Relaxed structures: MgSiN2

In MgSiN2, one Si atom in 8 was replaced by Be, Mo or Pd. All runs used one cell of 32 atoms, in which the atoms and the lattice relaxed.

Be substituting for Si in MgSiN2 (Pna21), 1 in 8, spin-polarized, relaxed in r2SCAN (VASP):
32
Lattice="-5.3013 -0.0198 -4.9563 5.3291 0.007 -4.9856 -0.0024 -6.4144 -4.9792" pbc="T T T"
N 0.593 -5.422 -12.802
Si -0.383 -4.02 -12.367
N -2.918 -5.808 -10.628
N 2.421 -5.784 -10.636
N -0.239 -3.848 -10.639
Mg 3.155 -3.963 -9.956
Mg 0.492 -5.663 -9.947
Mg -2.176 -3.999 -9.943
Si 0.39 -2.405 -9.913
N 0.278 -2.597 -8.186
N -2.342 -0.604 -8.137
N 3.234 -4.186 -7.853
N 0.591 -5.419 -7.819
N -2.069 -4.216 -7.843
Mg -3.119 -2.409 -7.552
Si -3.037 -5.615 -7.374
Si 2.302 -5.6 -7.404
Si -0.376 -3.999 -7.437
Mg 2.18 -2.422 -7.376
Mg -0.426 -0.83 -7.42
N -0.222 -3.797 -5.719
N -3.256 -2.228 -5.393
N 4.762 -0.964 -5.381
N 2.162 -2.218 -5.32
N -0.632 -1.013 -5.294
Mg 0.441 -5.63 -4.957
Be 0.554 -2.495 -4.894
Si -2.323 -0.84 -4.884
Si 3.062 -0.818 -4.921
N 0.217 -2.591 -3.204
N -2.437 -0.633 -3.16
Mg -0.476 -0.794 -2.507

Be substituting for Si in MgSiN2 (Pna21), 1 in 8, spin-polarized, relaxed in PBEsol (VASP):
32
Lattice="-5.3077 -0.0208 -4.971 5.3269 -0.0003 -4.9911 -0.0028 -6.4437 -4.9946" pbc="T T T"
N 0.588 -5.459 -12.833
Si -0.376 -4.042 -12.395
N -2.928 -5.842 -10.661
N 2.421 -5.81 -10.663
N -0.253 -3.872 -10.659
Mg 0.484 -5.685 -9.973
Mg -2.197 -4.026 -9.97
Mg 3.17 -3.977 -9.976
Si 0.382 -2.428 -9.932
N 0.271 -2.615 -8.201
N -2.343 -0.617 -8.161
N 0.593 -5.455 -7.862
N -2.069 -4.243 -7.87
N 3.236 -4.215 -7.863
Mg -3.121 -2.434 -7.548
Si -3.038 -5.641 -7.401
Si 2.295 -5.632 -7.429
Si -0.368 -4.031 -7.429
Mg 2.175 -2.451 -7.401
Mg -0.424 -0.842 -7.421
N -0.237 -3.816 -5.724
N -3.256 -2.241 -5.399
N 4.76 -0.98 -5.399
N 2.134 -2.219 -5.317
N -0.631 -0.995 -5.306
Mg 0.426 -5.636 -4.986
Be 0.478 -2.501 -4.908
Si -2.323 -0.847 -4.9
Si 3.064 -0.813 -4.932
N 0.242 -2.615 -3.206
N -2.437 -0.642 -3.165
Mg -0.459 -0.809 -2.54

Mo substituting for Si in MgSiN2 (Pna21), 1 in 8, spin-polarized, relaxed in r2SCAN (VASP):
32
Lattice="-5.3591 0.0067 -5.0024 5.3702 -0.0027 -5.0142 0.0112 -6.4908 -5.0057" pbc="T T T"
N 0.618 -5.456 -12.865
Si -0.359 -4.057 -12.399
N 2.448 -5.9 -10.723
N -3.02 -5.849 -10.725
N -0.229 -3.863 -10.664
Mg 0.497 -5.682 -10.046
Mg -2.169 -4.083 -10.029
Mg 3.123 -4.083 -9.988
Si 0.399 -2.427 -9.912
N 0.278 -2.636 -8.156
N 0.608 -5.487 -7.956
N -2.095 -4.261 -7.921
N 3.305 -4.292 -7.879
Mg 2.291 -2.457 -7.576
Mg -0.48 -0.761 -7.57
Si 2.293 -5.684 -7.459
Si -0.39 -4.111 -7.493
Mg -3.129 -2.447 -7.472
Si -3.047 -5.668 -7.439
N -0.36 -4.033 -5.755
N 2.341 -2.263 -5.478
N -0.712 -0.837 -5.479
N -3.264 -2.237 -5.332
N 4.843 -0.982 -5.323
Mo 0.415 -2.396 -5.047
Mg 0.468 -5.693 -4.942
Si -2.364 -0.757 -4.948
Si 3.132 -0.81 -4.946
N -2.425 -0.589 -3.211
N 2.919 -0.627 -3.218
N 0.25 -2.601 -3.061
Mg -0.471 -0.767 -2.455

Mo substituting for Si in MgSiN2 (Pna21), 1 in 8, spin-polarized, relaxed in PBEsol (VASP):
32
Lattice="-5.3647 0.0048 -5.0058 5.3771 -0.0031 -5.019 0.0109 -6.5115 -5.0113" pbc="T T T"
N 0.615 -5.479 -12.874
Si -0.36 -4.071 -12.416
N -3.02 -5.867 -10.731
N 2.454 -5.916 -10.728
N -0.227 -3.878 -10.675
Mg 0.497 -5.705 -10.054
Mg -2.174 -4.098 -10.034
Mg 3.125 -4.09 -9.996
Si 0.401 -2.435 -9.926
N 0.28 -2.643 -8.163
N 0.608 -5.506 -7.962
N -2.099 -4.274 -7.926
N 3.305 -4.303 -7.887
Mg 2.296 -2.466 -7.575
Mg -0.475 -0.768 -7.567
Si 2.297 -5.701 -7.466
Si -0.389 -4.124 -7.503
Mg -3.135 -2.457 -7.49
Si -3.051 -5.687 -7.444
N -0.355 -4.039 -5.756
N 2.336 -2.27 -5.471
N -0.705 -0.853 -5.472
N -3.267 -2.245 -5.344
N 4.851 -0.984 -5.335
Mo 0.416 -2.407 -5.067
Mg 0.466 -5.712 -4.945
Si -2.368 -0.764 -4.949
Si 3.137 -0.812 -4.948
N -2.431 -0.596 -3.208
N 2.927 -0.629 -3.215
N 0.246 -2.611 -3.087
Mg -0.468 -0.773 -2.466

Pd substituting for Si in MgSiN2 (Pna21), 1 in 8, spin-polarized, relaxed in r2SCAN (VASP):
32
Lattice="-5.3259 -0.0143 -4.9925 5.3794 -0.0113 -5.049 0.0249 -6.5038 -5.0372" pbc="T T T"
N 0.65 -5.497 -12.919
Si -0.345 -4.125 -12.451
N -2.948 -5.901 -10.773
N 2.49 -5.907 -10.779
N -0.191 -3.895 -10.726
Mg 0.557 -5.711 -10.071
Mg -2.139 -4.12 -10.063
Mg 3.203 -4.081 -10.048
Si 0.431 -2.458 -9.964
N 0.298 -2.668 -8.223
N -2.386 -0.66 -8.239
N 0.632 -5.512 -7.998
N -2.067 -4.286 -7.953
N 3.306 -4.324 -7.943
Mg 2.287 -2.494 -7.613
Mg -0.428 -0.821 -7.557
Si -3.023 -5.686 -7.458
Si 2.313 -5.719 -7.52
Si -0.35 -4.124 -7.515
Mg -3.101 -2.472 -7.492
N -0.316 -4.076 -5.79
N 2.413 -2.267 -5.559
N 4.861 -0.982 -5.374
N -0.694 -0.814 -5.449
N -3.241 -2.264 -5.349
Mg 0.501 -5.706 -4.97
Pd 0.472 -2.357 -4.976
Si 3.154 -0.807 -4.98
Si -2.354 -0.798 -4.932
N -2.445 -0.607 -3.205
N 0.193 -2.585 -3.017
Mg -0.489 -0.74 -2.463

Pd substituting for Si in MgSiN2 (Pna21), 1 in 8, spin-polarized, relaxed in PBEsol (VASP):
32
Lattice="-5.3018 -0.0088 -4.9911 5.3788 -0.0052 -5.073 0.0364 -6.5282 -5.0411" pbc="T T T"
N 0.671 -5.514 -12.94
Si -0.324 -4.137 -12.472
N -2.91 -5.917 -10.783
N 2.519 -5.909 -10.798
N -0.171 -3.905 -10.742
Mg 0.58 -5.721 -10.083
Mg -2.125 -4.119 -10.073
Mg 3.233 -4.078 -10.075
Si 0.452 -2.46 -9.989
N -2.366 -0.662 -8.252
N 0.316 -2.67 -8.246
N 0.638 -5.531 -8.006
N -2.049 -4.287 -7.951
N 3.303 -4.341 -7.969
Mg 2.307 -2.496 -7.646
Mg -0.4 -0.826 -7.551
Si -2.999 -5.7 -7.459
Si 2.323 -5.742 -7.536
Si -0.325 -4.127 -7.527
Mg -3.09 -2.476 -7.499
N -0.265 -4.073 -5.788
N 2.402 -2.26 -5.596
N -3.213 -2.269 -5.353
N 4.861 -0.985 -5.405
N -0.655 -0.813 -5.448
Mg 0.512 -5.736 -4.97
Pd 0.499 -2.371 -4.979
Si 3.153 -0.801 -5.001
Si -2.323 -0.795 -4.937
N -2.435 -0.601 -3.206
N 0.164 -2.605 -3.033
Mg -0.48 -0.744 -2.472
